Relaxed structures: Zr6Zn5In

Films of Zr6Zn5In with (001) faces were cut to different thicknesses. Each has the bulk's composition, and bare surfaces. Indices refer to the conventional cell of the ordered crystal (Immm). On the tetragonal axes of the simpler crystal in which Zn and In aren't told apart, (001) is of the type {110}. The in-plane lattice was held at the bulk's, and all atoms relaxed.

Zr6Zn5In (Immm), relaxed in PBEsol:
{"group": "Immm", "cell": {"a": 4.357, "b": 7.738, "c": 13.093}, "sites": [["In", "2c", 0, 0, 0.5], ["Zn", "2b", 0, 0.5, 0.5], ["Zn", "4i", 0, 0, 0.1718], ["Zn", "4j", 0, 0.5, 0.1642], ["Zr", "4g", 0, 0.2358, 0], ["Zr", "8l", 0, 0.2572, 0.3312]]}

The (001) surface of Zr6Zn5In (Immm), 6.5 Å film, relaxed in r2SCAN:
12
Lattice="7.4672 0 0 0 4.5089 0 0 0 17.4991" pbc="T T F"
Zn 3.734 2.254 6.36
Zr 2.025 0 6.508
Zr 5.442 0 6.508
Zn 0 2.254 6.635
In 0 0 8.75
Zn 3.734 0 8.75
Zr 1.992 2.254 8.75
Zr 5.475 2.254 8.75
Zn 0 2.254 10.864
Zr 2.025 0 10.991
Zr 5.442 0 10.991
Zn 3.734 2.254 11.139

The (001) surface of Zr6Zn5In (Immm), 6.5 Å film, relaxed in PBEsol:
12
Lattice="7.7378 0 0 0 4.357 0 0 0 17.4991" pbc="T T F"
Zr 2.051 0 6.592
Zr 5.687 0 6.592
Zn 3.869 2.178 6.551
Zn 0 2.178 6.66
In 0 0 8.75
Zn 3.869 0 8.75
Zr 2.028 2.178 8.75
Zr 5.709 2.178 8.75
Zn 0 2.178 10.839
Zr 2.051 0 10.907
Zr 5.687 0 10.907
Zn 3.869 2.178 10.948

The (001) surface of Zr6Zn5In (Immm), 13.1 Å film, relaxed in r2SCAN:
24
Lattice="7.4672 0 0 0 4.5089 0 0 0 24.0458" pbc="T T F"
Zn 3.734 2.254 6.293
Zr 2.032 0 6.368
Zr 5.435 0 6.368
Zn 0 2.254 6.502
In 0 0 8.572
Zn 3.734 0 8.661
Zr 1.979 2.254 8.653
Zr 5.488 2.254 8.653
Zr 1.918 0 10.908
Zr 5.549 0 10.908
Zn 0 2.254 10.87
Zn 3.734 2.254 10.984
Zn 0 0 13.062
Zr 1.816 2.254 13.137
Zr 5.651 2.254 13.137
Zn 3.734 0 13.176
Zr 1.755 0 15.393
Zr 5.713 0 15.393
Zn 0 2.254 15.385
In 3.734 2.254 15.474
Zn 3.734 0 17.544
Zr 1.702 2.254 17.678
Zr 5.766 2.254 17.678
Zn 0 0 17.753

The (001) surface of Zr6Zn5In (Immm), 13.1 Å film, relaxed in PBEsol:
24
Lattice="7.7378 0 0 0 4.357 0 0 0 24.0458" pbc="T T F"
Zr 2.06 0 6.566
Zr 5.678 0 6.566
Zn 3.869 2.178 6.585
Zn 0 2.178 6.671
In 0 0 8.699
Zn 3.869 0 8.747
Zr 2.032 2.178 8.774
Zr 5.706 2.178 8.774
Zr 1.983 0 10.938
Zr 5.754 0 10.938
Zn 0 2.178 10.937
Zn 3.869 2.178 11.022
Zn 0 0 13.024
Zn 3.869 0 13.108
Zr 1.886 2.178 13.108
Zr 5.852 2.178 13.108
Zr 1.837 0 15.272
Zr 5.901 0 15.272
Zn 0 2.178 15.299
In 3.869 2.178 15.346
Zn 3.869 0 17.375
Zn 0 0 17.461
Zr 1.809 2.178 17.48
Zr 5.929 2.178 17.48

The (001) surface of Zr6Zn5In (Immm), 19.6 Å film, relaxed in r2SCAN:
36
Lattice="7.4672 0 0 0 4.5089 0 0 0 30.5925" pbc="T T F"
Zn 3.734 2.254 6.188
Zr 2.03 0 6.256
Zr 5.437 0 6.256
Zn 0 2.254 6.398
In 0 0 8.464
Zn 3.734 0 8.549
Zr 1.981 2.254 8.546
Zr 5.487 2.254 8.546
Zn 0 2.254 10.744
Zr 1.915 0 10.803
Zr 5.553 0 10.803
Zn 3.734 2.254 10.876
Zn 0 0 12.97
Zr 1.807 2.254 13.013
Zr 5.66 2.254 13.013
Zn 3.734 0 13.077
Zr 1.757 0 15.296
Zr 5.71 0 15.296
Zn 0 2.254 15.296
In 3.734 2.254 15.296
Zn 3.734 0 17.515
Zn 0 0 17.623
Zr 1.807 2.254 17.58
Zr 5.66 2.254 17.58
Zn 3.734 2.254 19.717
Zr 1.915 0 19.79
Zr 5.553 0 19.79
Zn 0 2.254 19.849
Zn 3.734 0 22.043
Zr 1.981 2.254 22.046
Zr 5.487 2.254 22.046
In 0 0 22.129
Zn 0 2.254 24.194
Zr 2.03 0 24.336
Zr 5.437 0 24.336
Zn 3.734 2.254 24.404

The (001) surface of Zr6Zn5In (Immm), 19.6 Å film, relaxed in PBEsol:
36
Lattice="7.7378 0 0 0 4.357 0 0 0 30.5925" pbc="T T F"
Zr 2.059 0 6.569
Zr 5.678 0 6.569
Zn 3.869 2.178 6.583
Zn 0 2.178 6.677
In 0 0 8.705
Zn 3.869 0 8.753
Zr 2.034 2.178 8.777
Zr 5.704 2.178 8.777
Zr 1.983 0 10.947
Zr 5.755 0 10.947
Zn 0 2.178 10.922
Zn 3.869 2.178 11.024
Zn 0 0 13.047
Zn 3.869 0 13.137
Zr 1.875 2.178 13.093
Zr 5.863 2.178 13.093
Zr 1.825 0 15.296
Zr 5.913 0 15.296
Zn 0 2.178 15.296
In 3.869 2.178 15.296
Zn 0 0 17.545
Zn 3.869 0 17.456
Zr 1.875 2.178 17.499
Zr 5.863 2.178 17.499
Zr 1.983 0 19.645
Zr 5.755 0 19.645
Zn 3.869 2.178 19.568
Zn 0 2.178 19.671
Zn 3.869 0 21.839
Zr 2.034 2.178 21.815
Zr 5.704 2.178 21.815
In 0 0 21.888
Zn 0 2.178 23.915
Zr 2.059 0 24.024
Zr 5.678 0 24.024
Zn 3.869 2.178 24.01
